Relaxed structures: Ba2OS

In Ba2OS, every Ba atom was replaced by Ca or Sr. Each began in the structure of Ba2OS, and the atoms and the lattice relaxed within its symmetry.

Ba2OS (R-3m), relaxed in HSE06 (VASP):
{"group": "R-3m", "cell": {"a": 4.191, "c": 20.837}, "sites": [["Ba", "6c", 0, 0, 0.2609], ["O", "3a", 0, 0, 0], ["S", "3b", 0, 0, 0.5]]}

Ba2OS (R-3m), relaxed in MS1 (VASP):
{"group": "R-3m", "cell": {"a": 4.217, "c": 20.936}, "sites": [["Ba", "6c", 0, 0, 0.2608], ["O", "3a", 0, 0, 0], ["S", "3b", 0, 0, 0.5]]}

Ba2OS (R-3m), relaxed in optB88-vdW (SIESTA):
{"group": "R-3m", "cell": {"a": 4.197, "c": 20.944}, "sites": [["Ba", "6c", 0, 0, 0.2609], ["O", "3a", 0, 0, 0], ["S", "3b", 0, 0, 0.5]]}

Ca2OS (R-3m), relaxed in PBEsol (Quantum ESPRESSO):
{"group": "R-3m", "cell": {"a": 3.655, "c": 18.226}, "sites": [["Ca", "6c", 0, 0, 0.2613], ["O", "3a", 0, 0, 0], ["S", "3b", 0, 0, 0.5]]}

Ca2OS (R-3m), relaxed in MS1 (VASP):
{"group": "R-3m", "cell": {"a": 3.729, "c": 18.512}, "sites": [["Ca", "6c", 0, 0, 0.261], ["O", "3a", 0, 0, 0], ["S", "3b", 0, 0, 0.5]]}

Ca2OS (R-3m), relaxed in optB88-vdW (SIESTA):
{"group": "R-3m", "cell": {"a": 3.691, "c": 18.456}, "sites": [["Ca", "6c", 0, 0, 0.2614], ["O", "3a", 0, 0, 0], ["S", "3b", 0, 0, 0.5]]}

Sr2OS (R-3m), relaxed in HSE06 (VASP):
{"group": "R-3m", "cell": {"a": 3.939, "c": 19.605}, "sites": [["O", "3a", 0, 0, 0], ["S", "3b", 0, 0, 0.5], ["Sr", "6c", 0, 0, 0.2606]]}

Sr2OS (R-3m), relaxed in PBEsol (Quantum ESPRESSO):
{"group": "R-3m", "cell": {"a": 3.897, "c": 19.404}, "sites": [["O", "3a", 0, 0, 0], ["S", "3b", 0, 0, 0.5], ["Sr", "6c", 0, 0, 0.2608]]}

Sr2OS (R-3m), relaxed in MS1 (VASP):
{"group": "R-3m", "cell": {"a": 3.97, "c": 19.714}, "sites": [["O", "3a", 0, 0, 0], ["S", "3b", 0, 0, 0.5], ["Sr", "6c", 0, 0, 0.2605]]}

Sr2OS (R-3m), relaxed in optB88-vdW (SIESTA):
{"group": "R-3m", "cell": {"a": 3.936, "c": 19.673}, "sites": [["O", "3a", 0, 0, 0], ["S", "3b", 0, 0, 0.5], ["Sr", "6c", 0, 0, 0.261]]}

Sr2OS (R-3m), held on the lattice of Ba2OS, relaxed in HSE06 (VASP):
{"group": "R-3m", "cell": {"a": 4.191, "c": 20.835}, "sites": [["O", "3a", 0, 0, 0], ["S", "3b", 0, 0, 0.5], ["Sr", "6c", 0, 0, 0.259]]}

Sr2OS (R-3m), held on the lattice of Ba2OS, relaxed in PBEsol (Quantum ESPRESSO):
{"group": "R-3m", "cell": {"a": 4.161, "c": 20.69}, "sites": [["O", "3a", 0, 0, 0], ["S", "3b", 0, 0, 0.5], ["Sr", "6c", 0, 0, 0.2591]]}

Sr2OS (R-3m), held on the lattice of Ba2OS, relaxed in MS1 (VASP):
{"group": "R-3m", "cell": {"a": 4.216, "c": 20.935}, "sites": [["O", "3a", 0, 0, 0], ["S", "3b", 0, 0, 0.5], ["Sr", "6c", 0, 0, 0.2588]]}

Sr2OS (R-3m), held on the lattice of Ba2OS, relaxed in optB88-vdW (SIESTA):
{"group": "R-3m", "cell": {"a": 4.197, "c": 20.945}, "sites": [["O", "3a", 0, 0, 0], ["S", "3b", 0, 0, 0.5], ["Sr", "6c", 0, 0, 0.2592]]}
